Pb3ZnSe4 (Amm2)

Pb3ZnSe4 was modelled from Cd3ZnSe4 (Amm2; itself made from CdSe by substitution) by replacing Cd by Pb.

The geometry is from r2SCAN (our DFT code, 500 eV cutoff) under symmetry constraints. Values from the hybrid HSE06 (our DFT code) and PBEsol (our DFT code) follow a separate relaxation.

Computing times, on virtual CPUs of a shared AMD EPYC server
Method | k-points | One run
r2SCAN (our DFT code) | 9×6×6 | 2.6 min on 1 CPU
PBEsol (our DFT code) | 9×6×6 | 1.8 min on 1 CPU
r2SCAN+SOC (our DFT code) | 9×6×6 | 3.6 min on 4 CPUs
HSE06 (our DFT code) | 9×6×6 | 88 s on 12 CPUs
One run is the wall time to compute the 8-atom cell from scratch, at fixed geometry with those k-points, plus any analysis of its bands, orbitals and charges, which differs between methods.

The cell's proportions changed by 89% as it relaxed. Spin-orbit coupling is left out of the properties listed below, though the crystal holds Pb.

{"space_group": "Amm2 (No. 38)", "abc_angstrom": [4.258, 11.702, 9.111], "angles": [90, 90, 90], "sites": [["Zn", "2a", 0, 0, 0.9926], ["Se", "4d", 0, 0.2145, 0.0734], ["Se", "2b", 0.5, 0, 0.8463], ["Se", "2b", 0.5, 0, 0.3567], ["Pb", "2a", 0, 0, 0.5641], ["Pb", "4e", 0.5, 0.2426, 0.2968]]}

Zn has 4 Se at 2.51 to 2.62 Å; Pb has 6 Se at 2.85 to 3.34 Å.

At 0 K, r2SCAN finds a vibration that is very soft or unstable, though PBEsol finds no imaginary vibration at the zone centre.

Property | Method and value
Band gap (eV) | r2SCAN gives 0.74, HSE06 gives 0.89, PBEsol gives 0.18
Formation energy (eV/atom) | r2SCAN gives −0.606, HSE06 gives −0.559, PBEsol gives −0.459
Volume per atom (Å³) | r2SCAN gives 28.38, HSE06 gives 28.41, PBEsol gives 26.89
Harmonic-mean electron mass (m_e) | r2SCAN gives 0.232, HSE06 gives 0.219
Harmonic-mean hole mass (m_e) | r2SCAN gives 0.31, HSE06 gives 0.27
Highest TO phonon at Γ (cm⁻¹) | r2SCAN gives 173, PBEsol gives 170

In r2SCAN the gap is direct; the valence edge is mainly Se p and Pb s. VdW-DF2 in the program VASP disagrees on the volume per atom, giving 32.34 Å³.